Relaxed structures: YCd2BiO6

One point defect at a time was put into YCd2BiO6: Cd vacancy (site 1 of 2); Bi vacancy. The perfect cell has 40 atoms. Its lattice was held, and the atoms relaxed.

A neutral Cd vacancy (site 1 of 2) in YCd2BiO6 (R3), 40-atom cell, spin-polarized, relaxed in r2SCAN:
{"group": "R3", "cell": {"a": 11.376, "c": 14.894}, "sites": [["Bi", "3a", 0, 0, 0.4946], ["Bi", "9b", 0.0033, 0.5012, 0.4925], ["Cd", "3a", 0, 0, 0.776], ["Cd", "9b", 0.0009, 0.5021, 0.2755], ["Cd", "9b", 0.0037, 0.5043, 0.7858], ["O", "9b", 0.0003, 0.3119, 0.2321], ["O", "9b", 0.0049, 0.1522, 0.4127], ["O", "9b", 0.0076, 0.8021, 0.2251], ["O", "9b", 0.0118, 0.6502, 0.3997], ["O", "9b", 0.0157, 0.1946, 0.7343], ["O", "9b", 0.018, 0.8578, 0.896], ["O", "9b", 0.1691, 0.1441, 0.5687], ["O", "9b", 0.1746, 0.4794, 0.7344], ["Y", "3a", 0, 0, 0.0005], ["Y", "9b", 0.0125, 0.5034, 0]]}

A neutral Cd vacancy (site 1 of 2) in YCd2BiO6 (R3), 40-atom cell, spin-polarized, relaxed in PBEsol:
{"group": "R3", "cell": {"a": 11.343, "c": 14.867}, "sites": [["Bi", "3a", 0, 0, 0.4949], ["Bi", "9b", 0.003, 0.5015, 0.4928], ["Cd", "3a", 0, 0, 0.7765], ["Cd", "9b", 0.0009, 0.5021, 0.2759], ["Cd", "9b", 0.0035, 0.5044, 0.7863], ["O", "9b", 0.0013, 0.3131, 0.2325], ["O", "9b", 0.0043, 0.1525, 0.4121], ["O", "9b", 0.0087, 0.8034, 0.2254], ["O", "9b", 0.0112, 0.6503, 0.3988], ["O", "9b", 0.0152, 0.1937, 0.7341], ["O", "9b", 0.0165, 0.8578, 0.8961], ["O", "9b", 0.1698, 0.1453, 0.5691], ["O", "9b", 0.174, 0.4799, 0.7339], ["Y", "3a", 0, 0, 0.0004], ["Y", "9b", 0.0127, 0.5038, 0.9997]]}

A neutral Bi vacancy in YCd2BiO6 (R3), 40-atom cell, spin-polarized, relaxed in r2SCAN:
{"group": "R3", "cell": {"a": 11.376, "c": 14.894}, "sites": [["Bi", "9b", 0.1651, 0.3356, 0.8295], ["Cd", "3a", 0, 0, 0.2996], ["Cd", "3a", 0, 0, 0.7855], ["Cd", "9b", 0.1684, 0.3446, 0.6118], ["Cd", "9b", 0.1698, 0.8286, 0.1116], ["O", "9b", 0.002, 0.8168, 0.2331], ["O", "9b", 0.0064, 0.1511, 0.391], ["O", "9b", 0.0096, 0.6448, 0.4055], ["O", "9b", 0.0103, 0.3203, 0.2273], ["O", "9b", 0.0175, 0.1931, 0.7363], ["O", "9b", 0.0282, 0.8636, 0.9015], ["O", "9b", 0.1477, 0.6834, 0.2244], ["O", "9b", 0.1719, 0.4807, 0.7358], ["Y", "3a", 0, 0, 0.0053], ["Y", "9b", 0.166, 0.8313, 0.3363]]}

A neutral Bi vacancy in YCd2BiO6 (R3), 40-atom cell, spin-polarized, relaxed in PBEsol:
{"group": "R3", "cell": {"a": 11.343, "c": 14.867}, "sites": [["Bi", "9b", 0.1643, 0.3371, 0.8296], ["Cd", "3a", 0, 0, 0.3023], ["Cd", "3a", 0, 0, 0.7855], ["Cd", "9b", 0.1695, 0.3413, 0.6109], ["Cd", "9b", 0.1749, 0.8233, 0.1155], ["O", "9b", 0.0029, 0.641, 0.4038], ["O", "9b", 0.0097, 0.3558, 0.8946], ["O", "9b", 0.0154, 0.159, 0.3909], ["O", "9b", 0.0192, 0.193, 0.7359], ["O", "9b", 0.0275, 0.8638, 0.9008], ["O", "9b", 0.1518, 0.685, 0.2261], ["O", "9b", 0.1562, 0.6679, 0.9022], ["O", "9b", 0.1656, 0.4811, 0.7348], ["Y", "3a", 0, 0, 0.0051], ["Y", "9b", 0.1668, 0.8255, 0.3319]]}
